Relaxed structures: GeSb2Te4

In GeSb2Te4, one Ge atom in 4 was replaced by Al or Bi. All runs used one cell of 28 atoms, in which the atoms and the lattice relaxed.

GeSb2Te4 (R-3m), relaxed in r2SCAN (VASP):
{"group": "R-3m", "cell": {"a": 4.303, "c": 39.118}, "sites": [["Ge", "3a", 0, 0, 0], ["Sb", "6c", 0, 0, 0.1418], ["Te", "6c", 0, 0, 0.292], ["Te", "6c", 0, 0, 0.4306]]}

Al substituting for Ge in GeSb2Te4 (R-3m), 1 in 4, relaxed in r2SCAN (VASP):
{"group": "C2/m", "cell": {"a": 15.177, "b": 8.462, "c": 14.016, "beta": 110.81}, "sites": [["Al", "2d", 0, 0.5, 0.5], ["Ge", "2c", 0, 0, 0.5], ["Ge", "4f", 0.25, 0.25, 0.5], ["Sb", "4i", 0.1457, 0.5, 0.9213], ["Sb", "4i", 0.1533, 0, 0.9306], ["Sb", "8j", 0.1021, 0.253, 0.0738], ["Te", "4i", 0.0684, 0, 0.1965], ["Te", "4i", 0.0773, 0.5, 0.2144], ["Te", "4i", 0.1948, 0.5, 0.6186], ["Te", "4i", 0.2015, 0, 0.622], ["Te", "8j", 0.0452, 0.2572, 0.3811], ["Te", "8j", 0.1756, 0.2494, 0.7908]]}

Al substituting for Ge in GeSb2Te4 (R-3m), 1 in 4, relaxed in PBE (VASP):
{"group": "C2/m", "cell": {"a": 15.239, "b": 8.55, "c": 14.032, "beta": 111.16}, "sites": [["Al", "2d", 0, 0.5, 0.5], ["Ge", "2c", 0, 0, 0.5], ["Ge", "4f", 0.25, 0.25, 0.5], ["Sb", "4i", 0.144, 0.5, 0.9195], ["Sb", "4i", 0.1504, 0, 0.9274], ["Sb", "8j", 0.1044, 0.2529, 0.0756], ["Te", "4i", 0.0682, 0, 0.1994], ["Te", "4i", 0.0752, 0.5, 0.2144], ["Te", "4i", 0.1961, 0.5, 0.6194], ["Te", "4i", 0.2038, 0, 0.6232], ["Te", "8j", 0.0432, 0.2579, 0.3799], ["Te", "8j", 0.1766, 0.2497, 0.7887]]}

Bi substituting for Ge in GeSb2Te4 (R-3m), 1 in 4, relaxed in r2SCAN (VASP):
{"group": "R-3m", "cell": {"a": 8.696, "c": 39.204}, "sites": [["Bi", "3a", 0, 0, 0], ["Ge", "9e", 0, 0.5, 0], ["Sb", "6c", 0, 0, 0.1399], ["Sb", "18h", 0.0048, 0.5024, 0.8569], ["Te", "6c", 0, 0, 0.2917], ["Te", "6c", 0, 0, 0.4361], ["Te", "18h", 0.0026, 0.5013, 0.4308], ["Te", "18h", 0.0154, 0.5077, 0.2902]]}

Bi substituting for Ge in GeSb2Te4 (R-3m), 1 in 4, relaxed in PBE (VASP):
{"group": "R-3m", "cell": {"a": 8.76, "c": 39.285}, "sites": [["Bi", "3a", 0, 0, 0], ["Ge", "9e", 0, 0.5, 0], ["Sb", "6c", 0, 0, 0.1393], ["Sb", "18h", 0.0056, 0.5028, 0.8576], ["Te", "6c", 0, 0, 0.2915], ["Te", "6c", 0, 0, 0.4356], ["Te", "18h", 0.003, 0.5015, 0.4304], ["Te", "18h", 0.0152, 0.5076, 0.2899]]}
